Computed properties of Ti2FePt3 (R-3m)

Ti2FePt3 was modelled from Hf2FePt3 (R-3m; itself made from Zr2FeCo3 by substitution) by replacing Hf by Ti.

PBEsol: plane-wave DFT (VASP), gave the structure
MACE-MPA-0: machine-learned potential, relaxed for itself

Computing times, on virtual CPUs of a shared server
Method | k-points | One run
PBEsol (VASP) | 9×9×9 | 4.8 min on 6 CPUs
MACE-MPA-0 | n/a | under 1 s on 1 CPU
One run is the wall time to compute the 6-atom cell from scratch, at fixed geometry with those k-points, plus any analysis of its bands, orbitals and charges, which differs between methods.

A machine-learned potential finds that this structure, once disturbed, distorts and gains at least 75 meV per atom. Bulk Ti2FePt3 was computed with parallel spins. At its relaxed geometry under PBEsol, one antiparallel start ends within 15 meV per magnetic atom, so the true order is left open.

data_Ti2FePt3
_symmetry_space_group_name_H-M 'R-3m'
_symmetry_Int_Tables_number 166
_cell_length_a 5.19
_cell_length_b 5.19
_cell_length_c 11.777
_cell_angle_alpha 90
_cell_angle_beta 90
_cell_angle_gamma 120
loop_
_atom_site_label
_atom_site_fract_x
_atom_site_fract_y
_atom_site_fract_z
Fe1 0 0 0.5
Ti1 0 0 0.1243
Pt1 0 0.5 0

Property | Method and value
Formation energy (eV/atom) | MACE-MPA-0 gives −0.520
Volume per atom (Å³) | MACE-MPA-0 gives 15.80
Bulk modulus (GPa) | MACE-MPA-0 gives 198

At 0 K, MACE-MPA-0 finds it unstable, with imaginary vibration at the zone centre (down to 61i cm⁻¹).